Crystal record: GdRu4Ga8 (I4/mmm)

The starting structure is that of GdFe4Al8 (I4/mmm), with Fe replaced by Ru and Al replaced by Ga.

How was it computed?
The geometry is from PBEsol (VASP, 500 eV cutoff) under symmetry constraints. Values from the machine-learned potential PET-OMat-S follow a separate relaxation.

Computing times, on virtual CPUs of a shared server
Method | k-points | One run
PBEsol (VASP) | 7×7×7 | 21 min on 16 CPUs
PET-OMat-S | n/a | under 1 s on 1 CPU
One run is the wall time to compute the 13-atom cell from scratch, at fixed geometry with those k-points, plus any analysis of its bands, orbitals and charges, which differs between methods.

The density of states is a broadened average over interpolated bands, and can be 20% or more from the value at the Fermi level itself. PBEsol: Without U the 4f levels lie too near the Fermi level. The spins were started parallel, and another order may lie lower.

Where are the atoms?
data_GdRu4Ga8
_symmetry_space_group_name_H-M 'I4/mmm'
_symmetry_Int_Tables_number 139
_cell_length_a 8.544
_cell_length_b 8.544
_cell_length_c 5.53
_cell_angle_alpha 90
_cell_angle_beta 90
_cell_angle_gamma 90
loop_
_atom_site_label
_atom_site_fract_x
_atom_site_fract_y
_atom_site_fract_z
Ga1 0 0.3421 0
Ga2 0 0.2248 0.5
Ru1 0.25 0.25 0.25
Gd1 0 0 0

What does the calculation predict?
Property | PBEsol | PET-OMat-S
Formation energy (eV/atom) | −0.370 | −0.337
Spin moment per atom (μB) | 0.53 | n/a
Volume per atom (Å³) | 15.53 | 16.27
Bulk modulus (GPa) | n/a | 128
Density of states within 0.4 eV of E_F (states/eV per atom) | 0.71 | n/a

It has no band gap in PBEsol, and the states at the Fermi level are mainly Ru d.

What is known of its stability?
At 0 K, PET-OMat-S finds it unstable, with imaginary vibration at the zone centre (down to 43i cm⁻¹).